Relaxed structures: RbNaCuP

In RbNaCuP, every Na atom was replaced by Li or K. Each began in the structure of RbNaCuP, and the atoms and the lattice relaxed within its symmetry.

RbNaCuP (P21/m), relaxed in HSE06 (VASP):
{"group": "P2_1/m", "cell": {"a": 6.166, "b": 5.313, "c": 6.621, "beta": 99.37}, "sites": [["Cu", "2a", 0, 0, 0], ["Na", "2e", 0.4389, 0.75, 0.0982], ["P", "2e", 0.2501, 0.25, 0.1877], ["Rb", "2e", 0.2165, 0.75, 0.5438]]}

RbNaCuP (P21/m), relaxed in r2SCAN (VASP):
{"group": "P2_1/m", "cell": {"a": 6.243, "b": 5.264, "c": 6.41, "beta": 100.94}, "sites": [["Cu", "2a", 0, 0, 0], ["Na", "2e", 0.4424, 0.75, 0.1127], ["P", "2e", 0.256, 0.25, 0.1844], ["Rb", "2e", 0.2066, 0.75, 0.548]]}

RbLiCuP (P21/m), relaxed in PBEsol (VASP):
{"group": "P2_1/m", "cell": {"a": 6.135, "b": 4.854, "c": 6.315, "beta": 95.14}, "sites": [["Cu", "2a", 0, 0, 0], ["Li", "2e", 0.4002, 0.75, 0.0613], ["P", "2e", 0.2721, 0.25, 0.1556], ["Rb", "2e", 0.2317, 0.75, 0.5526]]}

RbLiCuP (P21/m), relaxed in r2SCAN (VASP):
{"group": "P2_1/m", "cell": {"a": 6.237, "b": 4.867, "c": 6.347, "beta": 95.42}, "sites": [["Cu", "2a", 0, 0, 0], ["Li", "2e", 0.4, 0.75, 0.061], ["P", "2e", 0.2724, 0.25, 0.1484], ["Rb", "2e", 0.2306, 0.75, 0.5533]]}

RbKCuP (P21/m), relaxed in PBEsol (VASP):
{"group": "P2_1/m", "cell": {"a": 6.036, "b": 5.755, "c": 6.472, "beta": 107.51}, "sites": [["Cu", "2a", 0, 0, 0], ["K", "2e", 0.1951, 0.25, 0.5032], ["P", "2e", 0.2108, 0.75, 0.2419], ["Rb", "2e", 0.4567, 0.75, 0.8197]]}

RbKCuP (P21/m), relaxed in r2SCAN (VASP):
{"group": "P2_1/m", "cell": {"a": 6.042, "b": 5.823, "c": 6.583, "beta": 107.83}, "sites": [["Cu", "2a", 0, 0, 0], ["K", "2e", 0.1998, 0.25, 0.4999], ["P", "2e", 0.2037, 0.75, 0.2413], ["Rb", "2e", 0.4524, 0.75, 0.8204]]}
